Relaxed structures: Ba5In2Sn

In Ba5In2Sn, one Sn atom in 4 was replaced by Si, Ga or Sb. All runs used one cell of 32 atoms, in which the atoms and the lattice relaxed.

Ba5In2Sn (Fmmm), relaxed in r2SCAN (our DFT code):
{"group": "Fmmm", "cell": {"a": 12.732, "b": 12.736, "c": 17.551}, "sites": [["Ba", "8e", 0.25, 0.25, 0], ["Ba", "16m", 0, 0.1809, 0.1458], ["Ba", "16n", 0.1807, 0, 0.3542], ["In", "8g", 0.1118, 0, 0], ["In", "8h", 0, 0.1118, 0.5], ["Sn", "8f", 0.25, 0.25, 0.25]]}

Ba5In2Sn (Fmmm), relaxed in PBEsol (our DFT code):
{"group": "Fmmm", "cell": {"a": 12.422, "b": 12.434, "c": 17.271}, "sites": [["Ba", "8e", 0.25, 0.25, 0], ["Ba", "16m", 0, 0.1786, 0.148], ["Ba", "16n", 0.1783, 0, 0.3519], ["In", "8g", 0.1147, 0, 0], ["In", "8h", 0, 0.1148, 0.5], ["Sn", "8f", 0.25, 0.25, 0.25]]}

Ba5In2Sn (Fmmm), relaxed in optPBE-vdW (VASP):
{"group": "Fmmm", "cell": {"a": 12.638, "b": 12.649, "c": 17.642}, "sites": [["Ba", "8e", 0.25, 0.25, 0], ["Ba", "16m", 0, 0.177, 0.1481], ["Ba", "16n", 0.1768, 0, 0.3519], ["In", "8g", 0.1161, 0, 0], ["In", "8h", 0, 0.1162, 0.5], ["Sn", "8f", 0.25, 0.25, 0.25]]}

Ba5In2Sn (Fmmm), relaxed in HSE06 (our DFT code):
{"group": "Fmmm", "cell": {"a": 12.756, "b": 12.767, "c": 17.674}, "sites": [["Ba", "8e", 0.25, 0.25, 0], ["Ba", "16m", 0, 0.1801, 0.1461], ["Ba", "16n", 0.1797, 0, 0.3539], ["In", "8g", 0.1114, 0, 0], ["In", "8h", 0, 0.1115, 0.5], ["Sn", "8f", 0.25, 0.25, 0.25]]}

Si substituting for Sn in Ba5In2Sn (Fmmm), 1 in 4, relaxed in r2SCAN (our DFT code):
{"group": "C222", "cell": {"a": 12.686, "b": 17.427, "c": 12.698}, "sites": [["Ba", "4g", 0, 0.2793, 0], ["Ba", "4h", 0, 0.2322, 0.5], ["Ba", "8l", 0.0667, 0.1041, 0.237], ["Ba", "8l", 0.0705, 0.3966, 0.2569], ["Ba", "8l", 0.2344, 0.1034, 0.9332], ["Ba", "8l", 0.2454, 0.3959, 0.5699], ["In", "4k", 0.25, 0.25, 0.138], ["In", "4k", 0.25, 0.25, 0.3617], ["In", "8l", 0.1381, 0.251, 0.7514], ["Si", "2a", 0, 0, 0], ["Sn", "2b", 0, 0.5, 0], ["Sn", "2c", 0, 0.5, 0.5], ["Sn", "2d", 0, 0, 0.5]]}

Si substituting for Sn in Ba5In2Sn (Fmmm), 1 in 4, relaxed in PBEsol (our DFT code):
{"group": "C222", "cell": {"a": 12.371, "b": 17.154, "c": 12.396}, "sites": [["Ba", "4g", 0, 0.2805, 0], ["Ba", "4h", 0, 0.2337, 0.5], ["Ba", "8l", 0.0675, 0.1023, 0.2367], ["Ba", "8l", 0.074, 0.3995, 0.2561], ["Ba", "8l", 0.234, 0.1014, 0.9315], ["Ba", "8l", 0.2463, 0.3983, 0.5723], ["In", "4k", 0.25, 0.25, 0.1354], ["In", "4k", 0.25, 0.25, 0.3645], ["In", "8l", 0.1353, 0.2524, 0.7514], ["Si", "2a", 0, 0, 0], ["Sn", "2b", 0, 0.5, 0], ["Sn", "2c", 0, 0.5, 0.5], ["Sn", "2d", 0, 0, 0.5]]}

Si substituting for Sn in Ba5In2Sn (Fmmm), 1 in 4, relaxed in optPBE-vdW (VASP):
{"group": "C222", "cell": {"a": 12.582, "b": 17.548, "c": 12.606}, "sites": [["Ba", "4g", 0, 0.2779, 0], ["Ba", "4h", 0, 0.2384, 0.5], ["Ba", "8l", 0.0697, 0.1021, 0.2378], ["Ba", "8l", 0.076, 0.3998, 0.2556], ["Ba", "8l", 0.234, 0.101, 0.9297], ["Ba", "8l", 0.2475, 0.3984, 0.5742], ["In", "4k", 0.25, 0.25, 0.1337], ["In", "4k", 0.25, 0.25, 0.366], ["In", "8l", 0.1338, 0.2521, 0.7513], ["Si", "2a", 0, 0, 0], ["Sn", "2b", 0, 0.5, 0], ["Sn", "2c", 0, 0.5, 0.5], ["Sn", "2d", 0, 0, 0.5]]}

Si substituting for Sn in Ba5In2Sn (Fmmm), 1 in 4, relaxed in HSE06 (our DFT code):
{"group": "C222", "cell": {"a": 12.706, "b": 17.556, "c": 12.726}, "sites": [["Ba", "4g", 0, 0.2797, 0], ["Ba", "4h", 0, 0.2345, 0.5], ["Ba", "8l", 0.0677, 0.104, 0.2372], ["Ba", "8l", 0.072, 0.397, 0.257], ["Ba", "8l", 0.2335, 0.1032, 0.9323], ["Ba", "8l", 0.2461, 0.3962, 0.571], ["In", "4k", 0.25, 0.25, 0.1382], ["In", "4k", 0.25, 0.25, 0.3617], ["In", "8l", 0.1383, 0.2512, 0.7513], ["Si", "2a", 0, 0, 0], ["Sn", "2b", 0, 0.5, 0], ["Sn", "2c", 0, 0.5, 0.5], ["Sn", "2d", 0, 0, 0.5]]}

Ga substituting for Sn in Ba5In2Sn (Fmmm), 1 in 4, relaxed in r2SCAN (our DFT code):
{"group": "C222", "cell": {"a": 12.639, "b": 17.531, "c": 12.793}, "sites": [["Ba", "4g", 0, 0.2785, 0], ["Ba", "4h", 0, 0.2688, 0.5], ["Ba", "8l", 0.0595, 0.1089, 0.2482], ["Ba", "8l", 0.0777, 0.4015, 0.2511], ["Ba", "8l", 0.2372, 0.1042, 0.9337], ["Ba", "8l", 0.2431, 0.1042, 0.5689], ["Ga", "2a", 0, 0, 0], ["In", "4k", 0.25, 0.25, 0.1394], ["In", "4k", 0.25, 0.25, 0.3615], ["In", "8l", 0.1387, 0.2592, 0.751], ["Sn", "2b", 0, 0.5, 0], ["Sn", "2c", 0, 0.5, 0.5], ["Sn", "2d", 0, 0, 0.5]]}

Ga substituting for Sn in Ba5In2Sn (Fmmm), 1 in 4, relaxed in PBEsol (our DFT code):
{"group": "C222", "cell": {"a": 12.31, "b": 17.186, "c": 12.531}, "sites": [["Ba", "4g", 0, 0.281, 0], ["Ba", "4h", 0, 0.2739, 0.5], ["Ba", "8l", 0.0597, 0.1077, 0.2489], ["Ba", "8l", 0.0823, 0.4049, 0.2505], ["Ba", "8l", 0.2363, 0.102, 0.9305], ["Ba", "8l", 0.2416, 0.1026, 0.5707], ["Ga", "2a", 0, 0, 0], ["In", "4k", 0.25, 0.25, 0.1362], ["In", "4k", 0.25, 0.25, 0.3633], ["In", "8l", 0.1355, 0.2615, 0.7512], ["Sn", "2b", 0, 0.5, 0], ["Sn", "2c", 0, 0.5, 0.5], ["Sn", "2d", 0, 0, 0.5]]}

Ga substituting for Sn in Ba5In2Sn (Fmmm), 1 in 4, relaxed in optPBE-vdW (VASP):
{"group": "C222", "cell": {"a": 12.559, "b": 17.59, "c": 12.72}, "sites": [["Ba", "4g", 0, 0.2761, 0], ["Ba", "4h", 0, 0.2666, 0.5], ["Ba", "8l", 0.0641, 0.1062, 0.2491], ["Ba", "8l", 0.0817, 0.4034, 0.2513], ["Ba", "8l", 0.2384, 0.1017, 0.9285], ["Ba", "8l", 0.2435, 0.1022, 0.5731], ["Ga", "2a", 0, 0, 0], ["In", "4k", 0.25, 0.25, 0.1347], ["In", "4k", 0.25, 0.25, 0.3651], ["In", "8l", 0.134, 0.2583, 0.7509], ["Sn", "2b", 0, 0.5, 0], ["Sn", "2c", 0, 0.5, 0.5], ["Sn", "2d", 0, 0, 0.5]]}

Ga substituting for Sn in Ba5In2Sn (Fmmm), 1 in 4, relaxed in HSE06 (our DFT code):
{"group": "C222", "cell": {"a": 12.635, "b": 17.659, "c": 12.876}, "sites": [["Ba", "4g", 0, 0.2784, 0], ["Ba", "4h", 0, 0.2705, 0.5], ["Ba", "8l", 0.0604, 0.1092, 0.2497], ["Ba", "8l", 0.0796, 0.4018, 0.2512], ["Ba", "8l", 0.2381, 0.1034, 0.9328], ["Ba", "8l", 0.2428, 0.1039, 0.5684], ["Ga", "2a", 0, 0, 0], ["In", "4k", 0.25, 0.25, 0.1394], ["In", "4k", 0.25, 0.25, 0.3611], ["In", "8l", 0.1392, 0.261, 0.7507], ["Sn", "2b", 0, 0.5, 0], ["Sn", "2c", 0, 0.5, 0.5], ["Sn", "2d", 0, 0, 0.5]]}

Sb substituting for Sn in Ba5In2Sn (Fmmm), 1 in 4, relaxed in r2SCAN (our DFT code):
{"group": "C222", "cell": {"a": 12.723, "b": 17.459, "c": 12.724}, "sites": [["Ba", "4g", 0, 0.2675, 0], ["Ba", "4h", 0, 0.2606, 0.5], ["Ba", "8l", 0.0694, 0.1063, 0.2503], ["Ba", "8l", 0.0736, 0.3986, 0.2512], ["Ba", "8l", 0.2438, 0.1041, 0.9284], ["Ba", "8l", 0.2454, 0.104, 0.5705], ["In", "4k", 0.25, 0.25, 0.1359], ["In", "4k", 0.25, 0.25, 0.3617], ["In", "8l", 0.1373, 0.2508, 0.7509], ["Sb", "2a", 0, 0, 0], ["Sn", "2b", 0, 0.5, 0], ["Sn", "2c", 0, 0.5, 0.5], ["Sn", "2d", 0, 0, 0.5]]}

Sb substituting for Sn in Ba5In2Sn (Fmmm), 1 in 4, relaxed in PBEsol (our DFT code):
{"group": "C222", "cell": {"a": 12.459, "b": 17.088, "c": 12.463}, "sites": [["Ba", "4g", 0, 0.2712, 0], ["Ba", "4h", 0, 0.2661, 0.5], ["Ba", "8l", 0.0686, 0.1053, 0.2501], ["Ba", "8l", 0.0776, 0.402, 0.2507], ["Ba", "8l", 0.2425, 0.1023, 0.9276], ["Ba", "8l", 0.2438, 0.1019, 0.5727], ["In", "4k", 0.25, 0.25, 0.1342], ["In", "4k", 0.25, 0.25, 0.3644], ["In", "8l", 0.1351, 0.2533, 0.7508], ["Sb", "2a", 0, 0, 0], ["Sn", "2b", 0, 0.5, 0], ["Sn", "2c", 0, 0.5, 0.5], ["Sn", "2d", 0, 0, 0.5]]}

Sb substituting for Sn in Ba5In2Sn (Fmmm), 1 in 4, relaxed in optPBE-vdW (VASP):
{"group": "C222", "cell": {"a": 12.655, "b": 17.517, "c": 12.656}, "sites": [["Ba", "4g", 0, 0.2624, 0], ["Ba", "4h", 0, 0.2583, 0.5], ["Ba", "8l", 0.0727, 0.1037, 0.2502], ["Ba", "8l", 0.0767, 0.4002, 0.2507], ["Ba", "8l", 0.2456, 0.1019, 0.9253], ["Ba", "8l", 0.2465, 0.1018, 0.5741], ["In", "4k", 0.25, 0.25, 0.1321], ["In", "4k", 0.25, 0.25, 0.366], ["In", "8l", 0.1332, 0.2508, 0.7507], ["Sb", "2a", 0, 0, 0], ["Sn", "2b", 0, 0.5, 0], ["Sn", "2c", 0, 0.5, 0.5], ["Sn", "2d", 0, 0, 0.5]]}

Sb substituting for Sn in Ba5In2Sn (Fmmm), 1 in 4, relaxed in HSE06 (our DFT code):
{"group": "C222", "cell": {"a": 12.716, "b": 17.643, "c": 12.73}, "sites": [["Ba", "4g", 0, 0.2668, 0], ["Ba", "4h", 0, 0.2583, 0.5], ["Ba", "8l", 0.0712, 0.1061, 0.2501], ["Ba", "8l", 0.0744, 0.3984, 0.2516], ["Ba", "8l", 0.2436, 0.104, 0.9274], ["Ba", "8l", 0.2459, 0.1038, 0.5714], ["In", "4k", 0.25, 0.25, 0.1358], ["In", "4k", 0.25, 0.25, 0.3621], ["In", "8l", 0.1372, 0.2502, 0.7508], ["Sb", "2a", 0, 0, 0], ["Sn", "2b", 0, 0.5, 0], ["Sn", "2c", 0, 0.5, 0.5], ["Sn", "2d", 0, 0, 0.5]]}
